Computed properties of CdCu2SnO4 (P4/mmm)

This crystal was built from MgCu2SnO4 (P4mm; itself made from SnO by substitution) by replacing Mg by Cd.

The geometry is from rev-vdW-DF2 (VASP, 520 eV cutoff) under symmetry constraints.

Computing times, on virtual CPUs of a shared server
Method | k-points | One run
rev-vdW-DF2 (VASP) | 9×9×5 | 92 s on 2 CPUs
One run is the wall time to compute the 8-atom cell from scratch, at fixed geometry with those k-points, plus any analysis of its bands, orbitals and charges, which differs between methods.

A machine-learned potential finds that this structure, once disturbed, distorts and gains at least 139 meV per atom. The density of states is a broadened average over interpolated bands, and can be 20% or more from the value at the Fermi level itself.

The crystal is tetragonal (P4/mmm). Its primitive cell in extended XYZ format, in Å:
8
Lattice="3.9171 0 0 0 3.9171 0 0 0 6.4106" pbc="T T T"
O 1.959 0 6.05
O 0 1.959 6.05
O 1.959 0 2.765
O 0 1.959 2.765
Cd 0 0 1.202
Cu 1.959 1.959 2.691
Cu 1.959 1.959 6.124
Sn 0 0 4.407

Method | Formation energy (eV/atom) | Volume per atom (Å³) | Density of states at E_F (states/eV per atom)
rev-vdW-DF2 | −0.845 | 12.30 | 0.42

It has no band gap in rev-vdW-DF2, and the states at the Fermi level are mainly O p and Cu d.